Relaxed structures: Ge4TeSe3

Hydrostatic pressure was applied to Ge4TeSe3. The atoms and the lattice relaxed at each pressure.

Ge4TeSe3 (R3m), at 2 GPa, relaxed in PBEsol (GPAW):
{"group": "R3m", "cell": {"a": 7.893, "c": 9.836}, "sites": [["Ge", "3a", 0, 0, 0.5046], ["Ge", "9b", 0.1741, 0.3483, 0.832], ["Se", "9b", 0.1669, 0.3338, 0.313], ["Te", "3a", 0, 0, 0.9763]]}

Ge4TeSe3 (R3m), at 4 GPa, relaxed in PBEsol (GPAW):
{"group": "R3m", "cell": {"a": 7.828, "c": 9.686}, "sites": [["Ge", "3a", 0, 0, 0.0029], ["Ge", "9b", 0.1732, 0.3465, 0.3297], ["Se", "9b", 0.1668, 0.3335, 0.8155], ["Te", "3a", 0, 0, 0.4774]]}

Ge4TeSe3 (R3m), at 8 GPa, relaxed in PBEsol (GPAW):
{"group": "R3m", "cell": {"a": 7.72, "c": 9.484}, "sites": [["Ge", "3a", 0, 0, 0.499], ["Ge", "9b", 0.1714, 0.3427, 0.8265], ["Se", "9b", 0.1667, 0.3334, 0.319], ["Te", "3a", 0, 0, 0.9804]]}
